Computed properties of SrLiSi (P63/mmc)

SrLiSi was built from SrCuGe (P63/mmc) by replacing Ge by Si, then replacing Cu by Li.

r2SCAN: meta-GGA DFT (our DFT code), gave the structure
HSE06: hybrid DFT (our DFT code), relaxed for itself
PBEsol: plane-wave DFT (our DFT code), relaxed for itself

Computing times, on virtual CPUs of a shared AMD EPYC server
Method | k-points | One run
r2SCAN (our DFT code) | 10×10×4 | 27 s on 1 CPU
PBEsol (our DFT code) | 10×10×4 | 16 s on 1 CPU
r2SCAN+SOC (our DFT code) | 10×10×4 | 47 s on 1 CPU
r2SCAN-L (VASP) | 10×10×4 | not given
HISS (our DFT code) | 8×8×3 | 31 s on 2 CPUs
HSE06 (our DFT code) | 8×8×3 | 32 s on 2 CPUs
One run is the wall time to compute the 6-atom cell from scratch, at fixed geometry with those k-points, plus any analysis of its bands, orbitals and charges, which differs between methods.

The cell's proportions changed by 43% as it relaxed. A machine-learned potential finds that this structure, once disturbed, distorts and gains at least 37 meV per atom. r2SCAN: This metal's phonons change too much with the k-mesh or smearing to give. HSE06 tends to make a metal's bands too wide and its moments too large, so a GGA is often nearer to measurement. The density of states is a broadened average over interpolated bands, and can be 20% or more from the value at the Fermi level itself.

The crystal is hexagonal (P63/mmc). Its primitive cell in POSCAR format:
SrLiSi
1.0
0 -4.087 2.3596
0 4.087 2.3596
-7.7883 0 0
Li Si Sr
2 2 2
Direct
0.3333 0.6667 0.25
0.6667 0.3333 0.75
0.3333 0.6667 0.75
0.6667 0.3333 0.25
0 0 0
0 0 0.5

At 0 K, r2SCAN finds it unstable, with imaginary vibration at the zone centre (down to 68i cm⁻¹), though local-orbital PBEsol in the program CP2K finds no imaginary vibration at the zone centre.

Property | Method and value
Formation energy (eV/atom) | r2SCAN gives −0.261, HSE06 gives −0.205, PBEsol gives −0.233
Volume per atom (Å³) | r2SCAN gives 25.04, HSE06 gives 24.71, PBEsol gives 23.93
Bulk modulus (GPa) | HSE06 gives 34, PBEsol gives 36
Density of states at E_F (states/eV per atom) | r2SCAN gives 1.09, HSE06 gives 0.50, PBEsol gives 1.04

It has no band gap in r2SCAN, and the states at the Fermi level are mainly Si p. It has none in HISS or HSE06 either. With 13×13×5 k-points in place of 10×10×4, r2SCAN gives a density of states at E_F of 0.93 states/eV per atom.